Hexagonal HfZr3 from first principles

The starting structure is that of Zr (P6_3/mmc), with 1/4 of the Zr replaced by Hf in one ordered arrangement.

PBEsol: plane-wave DFT (Quantum ESPRESSO), gave the structure
SevenNet-0: machine-learned potential, relaxed for itself
r2SCAN: meta-GGA DFT (GPAW), at the PBEsol geometry

Computing times, on virtual CPUs of a shared server
Method | k-points | One run
PBEsol (Quantum ESPRESSO) | 13×13×4 | 90 s on 4 CPUs
r2SCAN (GPAW) | 13×13×4 | not given
SevenNet-0 | n/a | under 1 s on 1 CPU
One run is the wall time to compute the 4-atom cell from scratch, at fixed geometry with those k-points, plus any analysis of its bands, orbitals and charges, which differs between methods.

The density of states is a broadened average over interpolated bands, and can be 20% or more from the value at the Fermi level itself. The Fermi velocity is from interpolated bands, which at times puts it 10 to 20% too low.

The crystal is hexagonal (P-6m2). Its primitive cell in extended XYZ format, in Å:
4
Lattice="3.1799 0 0 -1.5899 2.7539 0 0 0 10.1693" pbc="T T T"
Zr 0 1.836 7.649
Zr 0 1.836 2.521
Zr 1.59 0.918 5.085
Hf 1.59 0.918 0

At 0 K, PBEsol in the program VASP finds no imaginary vibration at the zone centre, though SevenNet-0 finds almost no stiffness against one strain.

Property | PBEsol | SevenNet-0 | r2SCAN
Formation energy (eV/atom) | −0.001 | 0.002 | n/a
Volume per atom (Å³) | 22.26 | 23.23 | n/a
Density of states at E_F (states/eV per atom) | 0.98 | n/a | 0.80
Highest phonon at Γ (cm⁻¹) | n/a | 101 | n/a
Mean Fermi velocity (10⁵ m/s) | 3.1 | n/a | 3.5

It has no band gap in PBEsol, and the states at the Fermi level are mainly Zr d.